Relaxed structures: CdIn2Te4

In CdIn2Te4, every In atom was replaced by Al or Ga. Each began in the structure of CdIn2Te4, and the atoms and the lattice relaxed within its symmetry.

CdGa2Te4 (I-4), held on the lattice of CdIn2Te4, relaxed in PBE (VASP):
{"group": "I-4", "cell": {"a": 6.407, "c": 12.7}, "sites": [["Cd", "2a", 0, 0, 0], ["Ga", "2b", 0, 0, 0.5], ["Ga", "2d", 0, 0.5, 0.75], ["Te", "8g", 0.2343, 0.2369, 0.3671]]}

CdGa2Te4 (I-4), held on the lattice of CdIn2Te4, relaxed in LDA (GPAW):
{"group": "I-4", "cell": {"a": 6.135, "c": 12.251}, "sites": [["Cd", "2a", 0, 0, 0], ["Ga", "2b", 0, 0, 0.5], ["Ga", "2d", 0, 0.5, 0.75], ["Te", "8g", 0.2283, 0.2471, 0.3647]]}

CdGa2Te4 (I-4), held on the lattice of CdIn2Te4, relaxed in r2SCAN (VASP):
{"group": "I-4", "cell": {"a": 6.361, "c": 12.577}, "sites": [["Cd", "2a", 0, 0, 0], ["Ga", "2b", 0, 0, 0.5], ["Ga", "2d", 0, 0.5, 0.75], ["Te", "8g", 0.2347, 0.7647, 0.6324]]}
